Relaxed structures: Hf3Ta3NbC7

In Hf3Ta3NbC7, one C atom in 14 (site 4 of 7) was replaced by B or Cl. All runs used one cell of 28 atoms, in which the atoms and the lattice relaxed.

Hf3Ta3NbC7 (P1), relaxed in PBEsol:
28
Lattice="5.285 1.5932 0.002 0.0002 6.372 -0.0018 -0.9563 3.1833 9.5088" pbc="T T T"
C 1.467 1.592 0.708
C 1.467 4.778 0.707
Ta 2.894 3.187 1.343
Ta 2.894 6.373 1.342
C 4.314 4.778 2.034
C 4.314 7.964 2.033
Ta 0.461 1.592 2.708
Ta 0.461 4.778 2.707
C 1.894 3.186 3.341
C 1.894 6.372 3.34
Hf 3.347 4.778 4.073
Hf 3.347 7.964 4.073
C -0.477 4.778 4.75
C -0.477 1.592 4.75
Hf 0.978 3.184 5.443
Hf 0.978 6.37 5.442
C 2.437 4.777 6.159
C 2.437 7.963 6.158
Ta 3.864 6.37 6.813
Ta 3.864 9.556 6.812
C -0.001 3.184 7.467
C -0.001 6.37 7.467
Nb 1.438 4.776 8.156
Nb 1.438 7.962 8.155
C 2.873 6.37 8.822
C 2.873 9.556 8.821
Hf -0.95 6.369 9.505
Hf -0.949 9.555 9.504

Hf3Ta3NbC7 (P1), relaxed in HSE06:
28
Lattice="5.3047 1.5994 0.0011 0.0003 6.3965 -0.0016 -0.9617 3.1958 9.5445" pbc="T T T"
C 1.474 1.599 0.711
C 1.474 4.797 0.711
Ta 2.909 3.199 1.343
Ta 2.91 6.397 1.343
C 4.329 4.797 2.041
C 4.329 7.995 2.04
Ta 0.461 1.598 2.712
Ta 0.461 4.796 2.712
C 1.899 3.198 3.349
C 1.899 6.396 3.348
Hf 3.357 4.796 4.089
Hf 3.357 7.995 4.088
C -0.479 1.598 4.766
C -0.478 4.796 4.766
Hf 0.981 3.197 5.465
Hf 0.981 6.395 5.464
C 2.447 4.795 6.187
C 2.447 7.994 6.186
Ta 3.879 6.395 6.846
Ta 3.879 9.594 6.845
C -0.002 3.197 7.496
C -0.002 6.395 7.495
Nb 1.437 4.795 8.186
Nb 1.438 7.993 8.186
C 2.88 6.395 8.853
C 2.88 9.593 8.852
Hf -0.955 3.196 9.54
Hf -0.955 6.394 9.539

B substituting for C (site 4 of 7) in Hf3Ta3NbC7 (P1), 1 in 14, relaxed in r2SCAN:
28
Lattice="5.3311 1.6066 0.0027 0.0006 6.4242 0.0002 -0.9642 3.2123 9.5859" pbc="T T T"
C 1.475 1.602 0.707
C 1.48 4.822 0.709
Ta 2.921 3.205 1.353
Ta 2.915 6.429 1.354
B 4.355 4.818 2.052
C 4.354 8.031 2.051
Ta 0.477 1.601 2.728
Ta 0.472 4.824 2.727
C 1.912 3.209 3.376
C 1.918 6.427 3.378
Hf 3.366 4.816 4.131
Hf 3.379 8.033 4.107
C -0.481 4.823 4.8
C -0.482 8.026 4.802
Hf 0.98 3.211 5.483
Hf 0.981 6.427 5.486
C 2.456 4.818 6.212
C 2.458 8.031 6.209
Ta 3.899 6.425 6.874
Ta 3.899 9.638 6.871
C -0.007 3.212 7.525
C -0.004 6.425 7.523
Nb 1.452 4.816 8.222
Nb 1.447 8.034 8.223
C 2.901 6.422 8.89
C 2.902 9.641 8.887
Hf -0.947 6.427 9.56
Hf -0.959 9.634 9.583

B substituting for C (site 4 of 7) in Hf3Ta3NbC7 (P1), 1 in 14, relaxed in PBEsol:
28
Lattice="5.2979 1.5966 0.0031 0.0006 6.3843 0.0002 -0.9574 3.1923 9.5276" pbc="T T T"
C 1.465 1.593 0.7
C 1.471 4.791 0.702
Ta 2.894 3.18 1.345
Ta 2.891 6.395 1.343
B 4.327 4.789 2.039
C 4.326 7.981 2.039
Ta 0.474 1.585 2.718
Ta 0.474 4.799 2.715
C 1.9 3.19 3.355
C 1.906 6.387 3.358
Hf 3.344 4.786 4.11
Hf 3.358 7.983 4.082
C -0.478 4.792 4.77
C -0.478 7.977 4.772
Hf 0.977 3.19 5.449
Hf 0.977 6.387 5.454
C 2.441 4.788 6.175
C 2.444 7.981 6.174
Ta 3.877 6.385 6.827
Ta 3.877 9.578 6.826
C 0 3.192 7.482
C 0.002 6.385 7.48
Nb 1.445 4.786 8.171
Nb 1.441 7.983 8.175
C 2.881 6.383 8.835
C 2.881 9.58 8.834
Hf -0.941 6.387 9.499
Hf -0.954 9.574 9.525

B substituting for C (site 4 of 7) in Hf3Ta3NbC7 (P1), 1 in 14, relaxed in HSE06:
28
Lattice="5.319 1.6027 0.0029 0.0005 6.4089 0.0003 -0.9617 3.2048 9.5639" pbc="T T T"
C 1.474 1.598 0.702
C 1.48 4.81 0.704
Ta 2.914 3.196 1.348
Ta 2.908 6.415 1.348
B 4.344 4.807 2.046
C 4.343 8.012 2.046
Ta 0.475 1.596 2.721
Ta 0.47 4.814 2.72
C 1.905 3.201 3.365
C 1.912 6.412 3.367
Hf 3.356 4.805 4.124
Hf 3.369 8.014 4.099
C -0.479 4.812 4.789
C -0.48 8.007 4.792
Hf 0.98 3.203 5.473
Hf 0.98 6.412 5.475
C 2.451 4.806 6.205
C 2.454 8.012 6.202
Ta 3.893 6.41 6.861
Ta 3.893 9.615 6.858
C 0 3.205 7.511
C 0.002 6.41 7.508
Nb 1.447 4.804 8.203
Nb 1.441 8.014 8.204
C 2.889 6.407 8.867
C 2.889 9.618 8.864
Hf -0.945 6.412 9.536
Hf -0.957 9.611 9.56

Cl substituting for C (site 4 of 7) in Hf3Ta3NbC7 (P1), 1 in 14, relaxed in r2SCAN:
28
Lattice="5.3901 1.6266 0.0182 0.0042 6.4924 -0.0061 -0.9421 3.2364 9.6543" pbc="T T T"
Hf 5.374 1.637 0.025
C 1.357 1.643 0.691
C 1.507 4.864 0.731
Ta 2.826 6.694 1.25
Ta 2.764 3.057 1.297
Cl 4.388 4.874 2.083
C 4.417 8.113 2.072
Ta 0.614 1.43 2.842
Ta 0.696 5.046 2.797
C 1.951 3.253 3.384
C 2.061 6.476 3.444
Hf 3.464 8.105 4.123
Hf 3.388 4.874 4.358
C -0.442 4.857 4.821
C -0.444 8.114 4.822
Hf 1 3.235 5.523
Hf 1.013 6.501 5.572
C 2.496 4.856 6.301
C 2.527 8.117 6.273
Ta 3.964 6.491 6.934
Ta 3.95 9.73 6.921
C 0.021 6.493 7.539
C 0.004 3.23 7.568
Nb 1.513 4.849 8.26
Nb 1.504 8.115 8.301
C 2.945 6.496 8.967
C 2.958 9.724 8.951
Hf -0.877 6.476 9.462

Cl substituting for C (site 4 of 7) in Hf3Ta3NbC7 (P1), 1 in 14, relaxed in PBEsol:
28
Lattice="5.3482 1.6161 0.0149 0.0041 6.4509 -0.0063 -0.9405 3.2154 9.5934" pbc="T T T"
Hf 5.329 1.622 0.018
C 1.355 1.627 0.681
C 1.495 4.834 0.72
Ta 2.751 3.049 1.29
Ta 2.804 6.638 1.253
Cl 4.349 4.842 2.067
C 4.381 8.061 2.056
Ta 0.599 1.438 2.818
Ta 0.672 5 2.781
C 1.933 3.231 3.365
C 2.035 6.436 3.416
Hf 3.435 8.057 4.099
Hf 3.361 4.841 4.32
C -0.442 4.827 4.789
C -0.445 8.062 4.793
Hf 0.996 3.215 5.491
Hf 1.008 6.458 5.527
C 2.503 8.064 6.229
C 2.474 4.827 6.263
Ta 3.93 6.45 6.884
Ta 3.925 9.668 6.871
C 0.007 3.209 7.525
C 0.026 6.451 7.493
Nb 1.488 4.82 8.209
Nb 1.489 8.06 8.243
C 2.914 6.451 8.908
C 2.924 9.663 8.892
Hf -0.881 6.437 9.411

Cl substituting for C (site 4 of 7) in Hf3Ta3NbC7 (P1), 1 in 14, relaxed in HSE06:
28
Lattice="5.375 1.6232 0.017 0.0047 6.4771 -0.0063 -0.9413 3.2284 9.6275" pbc="T T T"
Hf 5.363 1.633 0.023
C 1.36 1.638 0.687
C 1.508 4.853 0.723
Ta 2.822 6.675 1.244
Ta 2.763 3.052 1.291
Cl 4.371 4.863 2.078
C 4.404 8.093 2.063
Ta 0.607 1.429 2.827
Ta 0.687 5.033 2.786
C 1.942 3.245 3.37
C 2.05 6.461 3.428
Hf 3.45 8.086 4.111
Hf 3.376 4.863 4.342
C -0.441 4.846 4.807
C -0.444 8.094 4.807
Hf 0.999 3.228 5.508
Hf 1.011 6.484 5.557
C 2.489 4.845 6.288
C 2.521 8.098 6.262
Ta 3.954 6.476 6.917
Ta 3.938 9.708 6.906
C 0.008 3.221 7.55
C 0.025 6.478 7.524
Nb 1.506 4.839 8.24
Nb 1.495 8.094 8.278
C 2.929 6.481 8.938
C 2.944 9.702 8.921
Hf -0.876 6.46 9.444
